Rh2Pt3 (R-3m)

This crystal was built from Ir2Pt3 (R-3m) by replacing Ir by Rh.

The geometry is from r2SCAN (VASP, 450 eV cutoff) under symmetry constraints. Values from PBEsol (VASP) and the machine-learned potential PET-OMat-S follow a separate relaxation.

Computing times, on virtual CPUs of a shared Intel Xeon server
Method | k-points | One run
r2SCAN (VASP) | 14×14×14 | not given
PBEsol (VASP) | 14×14×14 | not given
SCAN (VASP) | 14×14×14 | not given
TM (VASP) | 14×14×14 | not given
PET-OMat-S | n/a | under 1 s on 1 CPU
PBEsol+DMFT (w2dynamics) | 14×14×14 | 6.7 min on 8 CPUs
One run is the wall time to compute the 5-atom cell from scratch, at fixed geometry with those k-points, plus any analysis of its bands, orbitals and charges, which differs between methods. DMFT's k-points and times are for primitive cells, which can have fewer atoms, and one run covers its bands and all the iterations of its loop.

The density of states is a broadened average over interpolated bands, and can be 20% or more from the value at the Fermi level itself.

The crystal is trigonal (R-3m). Its primitive cell in JSON:
{"lattice_angstrom": [[-1.3733, 2.3786, 0.0], [1.3733, 2.3786, 0.0], [-1.3733, -0.7929, -11.2785]], "species": ["Rh", "Rh", "Pt", "Pt", "Pt"], "fractional": [[0.1978, 0.6044, 0.4067], [0.8022, 0.3956, 0.5933], [0.0, 0.0, 0.0], [0.4026, 0.1948, 0.7922], [0.5974, 0.8052, 0.2078]]}

Property | Method and value
Formation energy (eV/atom) | r2SCAN gives −0.009, PBEsol gives −0.006, PET-OMat-S gives −0.015
Volume per atom (Å³) | r2SCAN gives 14.74, PBEsol gives 14.43, PET-OMat-S gives 15.00
Bulk modulus (GPa) | PET-OMat-S gives 239
Density of states at E_F (states/eV per atom) | r2SCAN gives 1.60, PBEsol gives 1.62

It has no band gap in r2SCAN, and the states at the Fermi level are mainly Pt d and Rh d. Dynamical mean-field theory (PBEsol+DMFT in w2dynamics; U = 4.5 eV and J = 0.67 eV on Rh d) describes the paramagnet at 600 K. Such results depend on U and J. The paramagnet is a Fermi liquid. It has a mass enhancement of 1.1 and no large unscreened d moment.

At 0 K, PET-OMat-S finds no imaginary vibration in a supercell of 80 atoms.